K4MgCdSn2 (P-6m2)

The starting structure is a calculated one from the Open Quantum Materials Database.

Method
Our DFT code relaxed the cell in r2SCAN, with our DFT code's soft PAW datasets, plane waves to 500 eV, Gaussian smearing of 0.02 eV. A copy was also relaxed with PBEsol (our DFT code) and the machine-learned potential PET-MAD-S 1.6.

Computing times, on virtual CPUs of a shared AMD EPYC server
Method | k-points | One run
r2SCAN (our DFT code) | 6×6×2 | 45 s on 1 CPU
r2SCAN (VASP) | 6×6×2 | not given
PBEsol (our DFT code) | 6×6×2 | 23 s on 1 CPU
r2SCAN+rVV10 (our DFT code) | 6×6×2 | 24 s on 1 CPU
HSE06 (VASP) | 3×3×1 | not given
HSE12s (VASP) | 3×3×1 | not given
PET-MAD-S 1.6 | n/a | under 1 s on 1 CPU
One run is the wall time to compute the 8-atom cell from scratch, at fixed geometry with those k-points, plus any analysis of its bands, orbitals and charges, which differs between methods.

Structure
The crystal is hexagonal (P-6m2). Its primitive cell in fractional coordinates:
a, b, c = 5.242, 5.242, 12.165 Å; α, β, γ = 90°, 90°, 120°
Mg 0.6667 0.3333 0
K 0 0 0.3388
K 0 0 0.6612
K 0.3333 0.6667 0.165
K 0.3333 0.6667 0.835
Cd 0.6667 0.3333 0.5
Sn 0 0 0
Sn 0.3333 0.6667 0.5

Properties
Property | r2SCAN | PBEsol | PET-MAD-S 1.6
Formation energy (eV/atom) | −0.243 | −0.179 | −0.244
Volume per atom (Å³) | 36.19 | 35.37 | 36.03
Bulk modulus (GPa) | n/a | 14 | 14
Shear modulus (GPa) | n/a | 11 | 12
Debye temperature from elasticity (K) | n/a | 189 | 197
Highest TO phonon at Γ (cm⁻¹) | n/a | 202 | 199

It has no band gap in r2SCAN.

Stability
At 0 K, PBEsol finds no imaginary vibration at the zone centre.